Computed properties of B6NP5 (P3m1)

B6NP5 was derived from In6NP5 (P3m1; itself made from InP by substitution) by replacing In by B.

How was it computed?
Structure relaxed by r2SCAN in our DFT code. Relaxed separately: the hybrid HSE06 (VASP) and PBEsol (our DFT code).

Computing times, on virtual CPUs of a shared AMD EPYC server
Method | k-points | One run
r2SCAN (our DFT code) | 10×10×2 | 34 s on 1 CPU
r2SCAN (VASP) | 10×10×2 | not given
PBEsol (our DFT code) | 10×10×2 | 20 s on 1 CPU
r2SCAN (our DFT code, second run) | 10×10×2 | 19 s on 1 CPU
r2SCAN-L (VASP) | 10×10×2 | not given
sX-LDA (VASP) | 5×5×1 | not given
HSE06 (VASP) | 5×5×1 | not given
HSE06 (our DFT code) | 5×5×1 | 30 s on 1 CPU
One run is the wall time to compute the 12-atom cell from scratch, at fixed geometry with those k-points, plus any analysis of its bands, orbitals and charges, which differs between methods. Semilocal runs correct the energies, forces and stresses of HSE06 (VASP) and HSE06 (our DFT code) for a coarse k-mesh, and a single run's time leaves them out.

A machine-learned potential finds that this structure, once disturbed, distorts and gains at least 90 meV per atom. The formation energy's elemental references include orthorhombic P. The HSE06 k-mesh is coarse, which can put its gap about 0.1 eV off.

Where are the atoms?
The crystal is trigonal (P3m1). Its primitive cell in POSCAR format:
B6NP5
1.0
3.1267 0 0
-1.5633 2.7078 0
0 0 15.2542
N P B
1 5 6
Direct
0.6667 0.3333 0.4538
0 0 0.1312
0.3333 0.6667 0.3034
0 0 0.6141
0.3333 0.6667 0.7863
0.6667 0.3333 0.9587
0 0 0.0027
0.3333 0.6667 0.1751
0.6667 0.3333 0.3502
0 0 0.4868
0.3333 0.6667 0.6577
0.6667 0.3333 0.8302

What does the calculation predict?
Band gap (eV): r2SCAN gives 1.08, HSE06 gives 1.71, PBEsol gives 0.81
Formation energy (eV/atom): r2SCAN gives −0.364, HSE06 gives −0.367, PBEsol gives −0.344
Volume per atom (Å³): r2SCAN gives 10.76, HSE06 gives 10.62, PBEsol gives 10.65
Bulk modulus (GPa): PBEsol gives 181

In r2SCAN the gap is direct; the valence edge is mainly B p and P p; the conduction edge is mainly B s, B p and N s.

What is known of its stability?
At 0 K, PBEsol finds no imaginary vibration at the zone centre.